Relaxed structures: TaWIr6

Biaxial strain was applied to TaWIr6 in the (0001) plane. Positive strain is tensile. The atoms and the rest of the lattice relaxed, so that the only stress is the imposed one.

TaWIr6 (P-6m2), relaxed in r2SCAN (VASP):
{"group": "P-6m2", "cell": {"a": 5.54, "c": 4.424}, "sites": [["Ir", "3j", 0.5, 0, 0], ["Ir", "3k", 0.3397, 0.1698, 0.5], ["Ta", "1a", 0, 0, 0], ["W", "1d", "1/3", "2/3", 0.5]]}

TaWIr6 (P-6m2), relaxed in PBEsol (VASP):
{"group": "P-6m2", "cell": {"a": 5.513, "c": 4.405}, "sites": [["Ir", "3j", 0.5001, 0.0003, 0], ["Ir", "3k", 0.3395, 0.1698, 0.5], ["Ta", "1a", 0, 0, 0], ["W", "1d", "1/3", "2/3", 0.5]]}

TaWIr6 (P-6m2), relaxed in BEEF-vdW (VASP):
{"group": "P-6m2", "cell": {"a": 5.578, "c": 4.456}, "sites": [["Ir", "3j", 0.0002, 0.5001, 0], ["Ir", "3k", 0.3391, 0.1696, 0.5], ["Ta", "1a", 0, 0, 0], ["W", "1d", "1/3", "2/3", 0.5]]}

TaWIr6 (P-6m2), -2% biaxial strain in the (0001) plane, relaxed in r2SCAN (VASP):
{"group": "P-6m2", "cell": {"a": 5.429, "c": 4.481}, "sites": [["Ir", "3j", 0.5002, 0.0003, 0], ["Ir", "3k", 0.3389, 0.1694, 0.5], ["Ta", "1a", 0, 0, 0], ["W", "1d", "1/3", "2/3", 0.5]]}

TaWIr6 (P-6m2), -2% biaxial strain in the (0001) plane, relaxed in PBEsol (VASP):
{"group": "P-6m2", "cell": {"a": 5.403, "c": 4.46}, "sites": [["Ir", "3j", 0.5002, 0.0005, 0], ["Ir", "3k", 0.3387, 0.1693, 0.5], ["Ta", "1a", 0, 0, 0], ["W", "1d", "1/3", "2/3", 0.5]]}

TaWIr6 (P-6m2), -2% biaxial strain in the (0001) plane, relaxed in BEEF-vdW (VASP):
{"group": "P-6m2", "cell": {"a": 5.466, "c": 4.511}, "sites": [["Ir", "3j", 0.5001, 0.0002, 0], ["Ir", "3k", 0.3384, 0.1692, 0.5], ["Ta", "1a", 0, 0, 0], ["W", "1d", "1/3", "2/3", 0.5]]}

TaWIr6 (P-6m2), -1% biaxial strain in the (0001) plane, relaxed in r2SCAN (VASP):
{"group": "P-6m2", "cell": {"a": 5.485, "c": 4.452}, "sites": [["Ir", "3j", 0.5001, 0.0002, 0], ["Ir", "3k", 0.3393, 0.1697, 0.5], ["Ta", "1a", 0, 0, 0], ["W", "1d", "1/3", "2/3", 0.5]]}

TaWIr6 (P-6m2), -1% biaxial strain in the (0001) plane, relaxed in PBEsol (VASP):
{"group": "P-6m2", "cell": {"a": 5.458, "c": 4.432}, "sites": [["Ir", "3j", 0.5002, 0.0004, 0], ["Ir", "3k", 0.3391, 0.1695, 0.5], ["Ta", "1a", 0, 0, 0], ["W", "1d", "1/3", "2/3", 0.5]]}

TaWIr6 (P-6m2), -1% biaxial strain in the (0001) plane, relaxed in BEEF-vdW (VASP):
{"group": "P-6m2", "cell": {"a": 5.522, "c": 4.483}, "sites": [["Ir", "3j", 0.5, 0, 0], ["Ir", "3k", 0.3388, 0.1694, 0.5], ["Ta", "1a", 0, 0, 0], ["W", "1d", "1/3", "2/3", 0.5]]}

TaWIr6 (P-6m2), +1% biaxial strain in the (0001) plane, relaxed in r2SCAN (VASP):
{"group": "P-6m2", "cell": {"a": 5.596, "c": 4.398}, "sites": [["Ir", "3j", 0.0005, 0.5002, 0], ["Ir", "3k", 0.34, 0.17, 0.5], ["Ta", "1a", 0, 0, 0], ["W", "1d", "1/3", "2/3", 0.5]]}

TaWIr6 (P-6m2), +1% biaxial strain in the (0001) plane, relaxed in PBEsol (VASP):
{"group": "P-6m2", "cell": {"a": 5.568, "c": 4.379}, "sites": [["Ir", "3j", 0.0001, 0.5, 0], ["Ir", "3k", 0.3399, 0.1699, 0.5], ["Ta", "1a", 0, 0, 0], ["W", "1d", "1/3", "2/3", 0.5]]}

TaWIr6 (P-6m2), +1% biaxial strain in the (0001) plane, relaxed in BEEF-vdW (VASP):
{"group": "P-6m2", "cell": {"a": 5.633, "c": 4.431}, "sites": [["Ir", "3j", 0.0006, 0.5003, 0], ["Ir", "3k", 0.3394, 0.1697, 0.5], ["Ta", "1a", 0, 0, 0], ["W", "1d", "1/3", "2/3", 0.5]]}

TaWIr6 (P-6m2), +2% biaxial strain in the (0001) plane, relaxed in r2SCAN (VASP):
{"group": "P-6m2", "cell": {"a": 5.651, "c": 4.373}, "sites": [["Ir", "3j", 0.0011, 0.5006, 0], ["Ir", "3k", 0.3402, 0.1701, 0.5], ["Ta", "1a", 0, 0, 0], ["W", "1d", "1/3", "2/3", 0.5]]}

TaWIr6 (P-6m2), +2% biaxial strain in the (0001) plane, relaxed in PBEsol (VASP):
{"group": "P-6m2", "cell": {"a": 5.623, "c": 4.354}, "sites": [["Ir", "3j", 0.0006, 0.5003, 0], ["Ir", "3k", 0.3402, 0.1701, 0.5], ["Ta", "1a", 0, 0, 0], ["W", "1d", "1/3", "2/3", 0.5]]}

TaWIr6 (P-6m2), +2% biaxial strain in the (0001) plane, relaxed in BEEF-vdW (VASP):
{"group": "P-6m2", "cell": {"a": 5.689, "c": 4.407}, "sites": [["Ir", "3j", 0.0013, 0.5006, 0], ["Ir", "3k", 0.3395, 0.1698, 0.5], ["Ta", "1a", 0, 0, 0], ["W", "1d", "1/3", "2/3", 0.5]]}

TaWIr6 (P-6m2), +2% biaxial strain in the (0001) plane, other dimensions held, relaxed in r2SCAN (VASP):
{"group": "P-6m2", "cell": {"a": 5.651, "c": 4.424}, "sites": [["Ir", "3j", 0.0008, 0.5004, 0], ["Ir", "3k", 0.3404, 0.1702, 0.5], ["Ta", "1a", 0, 0, 0], ["W", "1d", "1/3", "2/3", 0.5]]}

TaWIr6 (P-6m2), +2% biaxial strain in the (0001) plane, other dimensions held, relaxed in PBEsol (VASP):
{"group": "P-6m2", "cell": {"a": 5.623, "c": 4.405}, "sites": [["Ir", "3j", 0.0003, 0.5001, 0], ["Ir", "3k", 0.3404, 0.1702, 0.5], ["Ta", "1a", 0, 0, 0], ["W", "1d", "1/3", "2/3", 0.5]]}

TaWIr6 (P-6m2), +2% biaxial strain in the (0001) plane, other dimensions held, relaxed in BEEF-vdW (VASP):
{"group": "P-6m2", "cell": {"a": 5.689, "c": 4.456}, "sites": [["Ir", "3j", 0.001, 0.5005, 0], ["Ir", "3k", 0.3397, 0.1698, 0.5], ["Ta", "1a", 0, 0, 0], ["W", "1d", "1/3", "2/3", 0.5]]}
